Orthorhombic Gd3Si2O8Br from first principles

The starting structure is Materials Project mp-1224744.

VASP relaxed the atoms and the lattice in PBE+U, with PBE PAW potentials (O, Si, Br, Gd), a 520 eV cutoff, Gaussian smearing of 0.05 eV, U = 6 eV on Gd f and 4×4×4 k-points along the computed cell's own vectors. The spins are collinear and spin–orbit coupling is left out, so no moment has an orbital part. An atom's moment is the part within a sphere round it, so the atoms' moments needn't add up to the cell's. In a test, a search of spin orders like the one below ended with antiparallel spins for three in four known antiferromagnets, and with parallel ones for seven in eight ferromagnets.

Computing times, on virtual CPUs of a shared server
Method | k-points | Work | Runs | Total CPU time
PBE+U (VASP) | 4×4×4 | 1 cell of 28 atoms, relaxed | 4 | 17 h
A total includes any relaxation, mostly from another method's geometry, and further runs for band edges, spin states, other properties or references, whose cells and meshes can differ.

The PBE+U formation energy is against the pure elements, each relaxed by the same method. It includes the fitted corrections of Wang et al. (2021) that the Materials Project uses: −0.687 eV for each O and −0.534 eV for each Br. In a test on known compounds, such values lay typically 0.05 eV per atom from measured enthalpies, and over 0.18 in one case of ten. It doesn't show whether the crystal is stable against other compounds.

The crystal is orthorhombic, Ima2 (No. 46), with a = 18.363 Å, b = 6.353 Å, c = 7.014 Å. These and the sites are of the conventional cell, and the computed one has 28 atoms.

Element | Site | Position | Spin moment in PBE+U (μB)
O | 8c | 0.1754, 0.2332, 0.4845 | −0.02
O | 8c | 0.6141, 0.0290, 0.1873 | −0.02
O | 8c | 0.0946, 0.5522, 0.3245 | −0.01
O | 8c | 0.0326, 0.2895, 0.0075 | −0.02
Si | 8c | 0.0996, 0.3799, 0.4965 | 0.00
Br | 4b | 3/4, 0.2354, 0.4874 | −0.02
Gd | 8c | 0.0878, 0.6292, 0.0066 | 6.84
Gd | 4b | 1/4, 0.1283, 0.2284 | 6.84

Net spin moment of the 28-atom cell: PBE+U gives 42.00 μB
Formation energy: PBE+U gives −3.550 eV/atom
Volume: PBE+U gives 14.61 Å³ per atom

In PBE+U the state given has parallel spins, and a gap at the computed k-points. Its spins started with sizes of 7 μB on Gd. The crystal was first relaxed from a start with parallel spins, and two other patterns of signs were then tried at that geometry. The first state is the one given. The nearest other had antiparallel spins that cancel, and lay within 1 meV per atom of Gd of it, above or below. So small a difference leaves the true order open. The relaxation kept the symmetry of the atoms and their starting spins. Any distortions of under 0.02 Å were then averaged out.